Relaxed structures: Ga2Al2P3Sb

In Ga2Al2P3Sb, every Ga atom was replaced by B or In. Each began in the structure of Ga2Al2P3Sb, and the atoms and the lattice relaxed within its symmetry.

Ga2Al2P3Sb (Cm), relaxed in HSE06 (our DFT code):
{"group": "Cm", "cell": {"a": 13.213, "b": 3.987, "c": 6.906, "beta": 100.17}, "sites": [["Al", "2a", 0.0032, 0.5, 0.4787], ["Al", "2a", 0.2532, 0.5, 0.2495], ["Ga", "2a", 0.0082, 0, 0.0258], ["Ga", "2a", 0.2356, 0, 0.7459], ["P", "2a", 0.1849, 0.5, 0.5533], ["P", "2a", 0.1905, 0, 0.0702], ["P", "2a", 0.4377, 0.5, 0.3149], ["Sb", "2a", 0.4366, 0, 0.8116]]}

Ga2Al2P3Sb (Cm), relaxed in PBEsol (our DFT code):
{"group": "Cm", "cell": {"a": 13.175, "b": 3.977, "c": 6.882, "beta": 100.17}, "sites": [["Al", "2a", 0.0035, 0.5, 0.4783], ["Al", "2a", 0.2532, 0.5, 0.2492], ["Ga", "2a", 0.0082, 0, 0.026], ["Ga", "2a", 0.2354, 0, 0.7462], ["P", "2a", 0.1855, 0.5, 0.5542], ["P", "2a", 0.1901, 0, 0.0696], ["P", "2a", 0.4377, 0.5, 0.3146], ["Sb", "2a", 0.4364, 0, 0.8118]]}

Ga2Al2P3Sb (Cm), relaxed in r2SCAN (our DFT code):
{"group": "Cm", "cell": {"a": 13.207, "b": 3.986, "c": 6.902, "beta": 100.17}, "sites": [["Al", "2a", 0.0033, 0.5, 0.4785], ["Al", "2a", 0.2532, 0.5, 0.2493], ["Ga", "2a", 0.0081, 0, 0.0257], ["Ga", "2a", 0.2357, 0, 0.7463], ["P", "2a", 0.1851, 0.5, 0.5538], ["P", "2a", 0.1902, 0, 0.0699], ["P", "2a", 0.4378, 0.5, 0.3145], ["Sb", "2a", 0.4366, 0, 0.8119]]}

Ga2Al2P3Sb (Cm), relaxed in PBEsol+D3 (GPAW):
{"group": "Cm", "cell": {"a": 13.148, "b": 3.968, "c": 6.869, "beta": 100.25}, "sites": [["Al", "2a", 0.0033, 0.5, 0.4783], ["Al", "2a", 0.2533, 0.5, 0.2495], ["Ga", "2a", 0.0079, 0, 0.0255], ["Ga", "2a", 0.2357, 0, 0.7459], ["P", "2a", 0.185, 0.5, 0.5524], ["P", "2a", 0.1911, 0, 0.071], ["P", "2a", 0.4372, 0.5, 0.3163], ["Sb", "2a", 0.4365, 0, 0.8111]]}

Ga2Al2P3Sb (Cm), relaxed in GAM (VASP):
{"group": "Cm", "cell": {"a": 13.314, "b": 4.016, "c": 6.966, "beta": 100.1}, "sites": [["Al", "2a", 0.003, 0.5, 0.4757], ["Al", "2a", 0.2536, 0.5, 0.2505], ["Ga", "2a", 0.009, 0, 0.0285], ["Ga", "2a", 0.2349, 0, 0.745], ["P", "2a", 0.1831, 0.5, 0.5505], ["P", "2a", 0.1916, 0, 0.0732], ["P", "2a", 0.4373, 0.5, 0.3163], ["Sb", "2a", 0.4375, 0, 0.8103]]}

Ga2Al2P3Sb (Cm), relaxed in r2SCANh (our DFT code):
{"group": "Cm", "cell": {"a": 13.187, "b": 3.979, "c": 6.891, "beta": 100.16}, "sites": [["Al", "2a", 0.0033, 0.5, 0.4788], ["Al", "2a", 0.2532, 0.5, 0.2494], ["Ga", "2a", 0.0081, 0, 0.0254], ["Ga", "2a", 0.2357, 0, 0.7463], ["P", "2a", 0.1852, 0.5, 0.554], ["P", "2a", 0.1902, 0, 0.0698], ["P", "2a", 0.4378, 0.5, 0.3144], ["Sb", "2a", 0.4366, 0, 0.8119]]}

B2Al2P3Sb (Cm), relaxed in PBEsol (our DFT code):
{"group": "Cm", "cell": {"a": 12.055, "b": 3.623, "c": 6.435, "beta": 98.77}, "sites": [["Al", "2a", 0.0085, 0.5, 0.4812], ["Al", "2a", 0.2493, 0.5, 0.2486], ["B", "2a", 0.0049, 0, 0.0065], ["B", "2a", 0.2375, 0, 0.77], ["P", "2a", 0.1708, 0, 0.0363], ["P", "2a", 0.2021, 0.5, 0.6028], ["P", "2a", 0.4477, 0.5, 0.2728], ["Sb", "2a", 0.4291, 0, 0.8318]]}

B2Al2P3Sb (Cm), relaxed in r2SCAN (our DFT code):
{"group": "Cm", "cell": {"a": 12.107, "b": 3.646, "c": 6.451, "beta": 98.89}, "sites": [["Al", "2a", 0.0082, 0.5, 0.4814], ["Al", "2a", 0.2496, 0.5, 0.2471], ["B", "2a", 0.0048, 0, 0.0082], ["B", "2a", 0.2378, 0, 0.7695], ["P", "2a", 0.1714, 0, 0.0372], ["P", "2a", 0.201, 0.5, 0.5994], ["P", "2a", 0.4475, 0.5, 0.2753], ["Sb", "2a", 0.4297, 0, 0.8318]]}

B2Al2P3Sb (Cm), relaxed in PBEsol+D3 (GPAW):
{"group": "Cm", "cell": {"a": 12.006, "b": 3.605, "c": 6.418, "beta": 98.8}, "sites": [["Al", "2a", 0.0086, 0.5, 0.4811], ["Al", "2a", 0.2491, 0.5, 0.2501], ["B", "2a", 0.0047, 0, 0.0052], ["B", "2a", 0.2378, 0, 0.7707], ["P", "2a", 0.1708, 0, 0.0368], ["P", "2a", 0.2024, 0.5, 0.6037], ["P", "2a", 0.4475, 0.5, 0.2716], ["Sb", "2a", 0.4291, 0, 0.8308]]}

B2Al2P3Sb (Cm), relaxed in GAM (VASP):
{"group": "Cm", "cell": {"a": 12.082, "b": 3.63, "c": 6.438, "beta": 99.05}, "sites": [["Al", "2a", 0.0086, 0.5, 0.4808], ["Al", "2a", 0.2498, 0.5, 0.2462], ["B", "2a", 0.0048, 0, 0.0096], ["B", "2a", 0.2373, 0, 0.7678], ["P", "2a", 0.1713, 0, 0.0363], ["P", "2a", 0.2011, 0.5, 0.5997], ["P", "2a", 0.4475, 0.5, 0.2757], ["Sb", "2a", 0.4297, 0, 0.8339]]}

B2Al2P3Sb (Cm), relaxed in r2SCANh (our DFT code):
{"group": "Cm", "cell": {"a": 12.087, "b": 3.638, "c": 6.442, "beta": 98.88}, "sites": [["Al", "2a", 0.0082, 0.5, 0.4818], ["Al", "2a", 0.2496, 0.5, 0.247], ["B", "2a", 0.0047, 0, 0.008], ["B", "2a", 0.2379, 0, 0.7693], ["P", "2a", 0.1713, 0, 0.0371], ["P", "2a", 0.2011, 0.5, 0.5995], ["P", "2a", 0.4476, 0.5, 0.2753], ["Sb", "2a", 0.4296, 0, 0.8321]]}

In2Al2P3Sb (Cm), relaxed in HSE06 (our DFT code):
{"group": "Cm", "cell": {"a": 13.64, "b": 4.114, "c": 7.193, "beta": 100.22}, "sites": [["Al", "2a", 0.0005, 0.5, 0.4752], ["Al", "2a", 0.2547, 0.5, 0.2538], ["In", "2a", 0.0103, 0, 0.0338], ["In", "2a", 0.2336, 0, 0.7403], ["P", "2a", 0.177, 0.5, 0.5322], ["P", "2a", 0.2001, 0, 0.0856], ["P", "2a", 0.4335, 0.5, 0.3297], ["Sb", "2a", 0.4403, 0, 0.7993]]}

In2Al2P3Sb (Cm), relaxed in PBEsol (our DFT code):
{"group": "Cm", "cell": {"a": 13.606, "b": 4.106, "c": 7.165, "beta": 100.26}, "sites": [["Al", "2a", 0.0007, 0.5, 0.4746], ["Al", "2a", 0.2547, 0.5, 0.2531], ["In", "2a", 0.0102, 0, 0.0347], ["In", "2a", 0.2334, 0, 0.7401], ["P", "2a", 0.1773, 0.5, 0.532], ["P", "2a", 0.2001, 0, 0.0853], ["P", "2a", 0.4334, 0.5, 0.3306], ["Sb", "2a", 0.4402, 0, 0.7995]]}

In2Al2P3Sb (Cm), relaxed in r2SCAN (our DFT code):
{"group": "Cm", "cell": {"a": 13.652, "b": 4.117, "c": 7.203, "beta": 100.21}, "sites": [["Al", "2a", 0.0005, 0.5, 0.475], ["Al", "2a", 0.2548, 0.5, 0.2539], ["In", "2a", 0.0103, 0, 0.0339], ["In", "2a", 0.2336, 0, 0.7404], ["P", "2a", 0.1768, 0.5, 0.5316], ["P", "2a", 0.2003, 0, 0.0862], ["P", "2a", 0.4334, 0.5, 0.3299], ["Sb", "2a", 0.4403, 0, 0.7991]]}

In2Al2P3Sb (Cm), relaxed in PBEsol+D3 (GPAW):
{"group": "Cm", "cell": {"a": 13.528, "b": 4.083, "c": 7.115, "beta": 100.31}, "sites": [["Al", "2a", 0.0005, 0.5, 0.4756], ["Al", "2a", 0.2548, 0.5, 0.2521], ["In", "2a", 0.0106, 0, 0.0358], ["In", "2a", 0.2332, 0, 0.739], ["P", "2a", 0.1774, 0.5, 0.5313], ["P", "2a", 0.2002, 0, 0.0841], ["P", "2a", 0.4334, 0.5, 0.3312], ["Sb", "2a", 0.4399, 0, 0.8009]]}

In2Al2P3Sb (Cm), relaxed in GAM (VASP):
{"group": "Cm", "cell": {"a": 13.747, "b": 4.142, "c": 7.265, "beta": 100.08}, "sites": [["Al", "2a", 0.0008, 0.5, 0.4726], ["Al", "2a", 0.2551, 0.5, 0.2554], ["In", "2a", 0.0109, 0, 0.0354], ["In", "2a", 0.2328, 0, 0.7398], ["P", "2a", 0.1758, 0.5, 0.5308], ["P", "2a", 0.2005, 0, 0.0887], ["P", "2a", 0.4333, 0.5, 0.3297], ["Sb", "2a", 0.4407, 0, 0.7976]]}

In2Al2P3Sb (Cm), relaxed in r2SCANh (our DFT code):
{"group": "Cm", "cell": {"a": 13.626, "b": 4.108, "c": 7.187, "beta": 100.22}, "sites": [["Al", "2a", 0.0005, 0.5, 0.4752], ["Al", "2a", 0.2548, 0.5, 0.2539], ["In", "2a", 0.0102, 0, 0.0336], ["In", "2a", 0.2337, 0, 0.7405], ["P", "2a", 0.177, 0.5, 0.5322], ["P", "2a", 0.2001, 0, 0.0858], ["P", "2a", 0.4335, 0.5, 0.3296], ["Sb", "2a", 0.4402, 0, 0.7992]]}

In2Al2P3Sb (Cm), held on the lattice of Ga2Al2P3Sb, relaxed in HSE06 (our DFT code):
{"group": "Cm", "cell": {"a": 13.213, "b": 3.987, "c": 6.906, "beta": 100.17}, "sites": [["Al", "2a", 0.0005, 0.5, 0.4756], ["Al", "2a", 0.2551, 0.5, 0.2493], ["In", "2a", 0.0116, 0, 0.0401], ["In", "2a", 0.2322, 0, 0.7362], ["P", "2a", 0.1769, 0.5, 0.5273], ["P", "2a", 0.2016, 0, 0.0835], ["P", "2a", 0.4324, 0.5, 0.3362], ["Sb", "2a", 0.4398, 0, 0.8017]]}

In2Al2P3Sb (Cm), held on the lattice of Ga2Al2P3Sb, relaxed in PBEsol (our DFT code):
{"group": "Cm", "cell": {"a": 13.175, "b": 3.977, "c": 6.882, "beta": 100.17}, "sites": [["Al", "2a", 0.0009, 0.5, 0.4772], ["Al", "2a", 0.255, 0.5, 0.2456], ["In", "2a", 0.0115, 0, 0.0445], ["In", "2a", 0.2321, 0, 0.7333], ["P", "2a", 0.1772, 0.5, 0.5245], ["P", "2a", 0.2015, 0, 0.0804], ["P", "2a", 0.4318, 0.5, 0.3402], ["Sb", "2a", 0.44, 0, 0.8044]]}

In2Al2P3Sb (Cm), held on the lattice of Ga2Al2P3Sb, relaxed in r2SCAN (our DFT code):
{"group": "Cm", "cell": {"a": 13.207, "b": 3.986, "c": 6.902, "beta": 100.17}, "sites": [["Al", "2a", 0.0005, 0.5, 0.4753], ["Al", "2a", 0.2552, 0.5, 0.2493], ["In", "2a", 0.0116, 0, 0.0403], ["In", "2a", 0.2321, 0, 0.7363], ["P", "2a", 0.1767, 0.5, 0.5269], ["P", "2a", 0.2019, 0, 0.084], ["P", "2a", 0.4323, 0.5, 0.3365], ["Sb", "2a", 0.4398, 0, 0.8015]]}

In2Al2P3Sb (Cm), held on the lattice of Ga2Al2P3Sb, relaxed in PBEsol+D3 (GPAW):
{"group": "Cm", "cell": {"a": 13.148, "b": 3.969, "c": 6.869, "beta": 100.25}, "sites": [["Al", "2a", 0.0008, 0.5, 0.4787], ["Al", "2a", 0.255, 0.5, 0.2445], ["In", "2a", 0.0115, 0, 0.0453], ["In", "2a", 0.2323, 0, 0.7322], ["P", "2a", 0.1774, 0.5, 0.524], ["P", "2a", 0.2013, 0, 0.0786], ["P", "2a", 0.4319, 0.5, 0.3407], ["Sb", "2a", 0.4399, 0, 0.8059]]}

In2Al2P3Sb (Cm), held on the lattice of Ga2Al2P3Sb, relaxed in GAM (VASP):
{"group": "Cm", "cell": {"a": 13.314, "b": 4.016, "c": 6.966, "beta": 100.1}, "sites": [["Al", "2a", 0.0008, 0.5, 0.4709], ["Al", "2a", 0.2556, 0.5, 0.2535], ["In", "2a", 0.012, 0, 0.0383], ["In", "2a", 0.2312, 0, 0.739], ["P", "2a", 0.176, 0.5, 0.5292], ["P", "2a", 0.2019, 0, 0.0885], ["P", "2a", 0.4327, 0.5, 0.3335], ["Sb", "2a", 0.4397, 0, 0.7974]]}

In2Al2P3Sb (Cm), held on the lattice of Ga2Al2P3Sb, relaxed in r2SCANh (our DFT code):
{"group": "Cm", "cell": {"a": 13.187, "b": 3.979, "c": 6.891, "beta": 100.16}, "sites": [["Al", "2a", 0.0005, 0.5, 0.4755], ["Al", "2a", 0.2552, 0.5, 0.2494], ["In", "2a", 0.0116, 0, 0.0398], ["In", "2a", 0.2322, 0, 0.7365], ["P", "2a", 0.1768, 0.5, 0.5274], ["P", "2a", 0.2017, 0, 0.0838], ["P", "2a", 0.4324, 0.5, 0.336], ["Sb", "2a", 0.4397, 0, 0.8016]]}
